Orthorhombic VWMo2Se8 from first principles

This crystal was built from TaWMo2Se8 (Imm2; itself made from WSe2 by substitution) by replacing Ta by V.

VASP relaxed the cell in r2SCAN+D3(BJ), with PBE PAW potentials (V_sv, Se, Mo_sv, W_sv), a 500 eV cutoff, Gaussian smearing of 0.1 eV. A copy was also relaxed with rev-vdW-DF2 (VASP).

Computing times, on virtual CPUs of a shared Intel Xeon server
Method | k-points | One run
r2SCAN+D3(BJ) (VASP) | 9×9×9 | 3.8 min on 16 CPUs
rev-vdW-DF2 (VASP) | 9×9×9 | 2.9 min on 16 CPUs
TM (VASP) | 9×9×9 | 34 min on 12 CPUs
One run is the wall time to compute the 12-atom cell from scratch, at fixed geometry with those k-points, plus any analysis of its bands, orbitals and charges, which differs between methods.

The density of states is a broadened average over interpolated bands, and can be 20% or more from the value at the Fermi level itself.

Method | Formation energy (eV/atom) | Volume per atom (Å³) | Density of states within 0.4 eV of E_F (states/eV per atom)
r2SCAN+D3(BJ) | −0.717 | 20.32 | 0.27
rev-vdW-DF2 | −0.649 | 20.33 | 0.34

It has no band gap in r2SCAN+D3(BJ), and the states at the Fermi level are mainly V d and W d. The tight-binding model GFN1-xTB disagrees on the volume per atom, giving 18.65 Å³.

{"space_group": "Imm2 (No. 44)", "abc_angstrom": [3.306, 25.73, 5.732], "angles": [90, 90, 90], "sites": [["Se", "4d", 0, 0.3142, 0.3328], ["Se", "4d", 0, 0.0631, 0.6737], ["Se", "4d", 0, 0.1856, 0.3333], ["Se", "4d", 0, 0.4376, 0.6608], ["Mo", "4d", 0, 0.2501, 0.6663], ["V", "2b", 0, 0.5, 0.3244], ["W", "2a", 0, 0, 0.3417]]}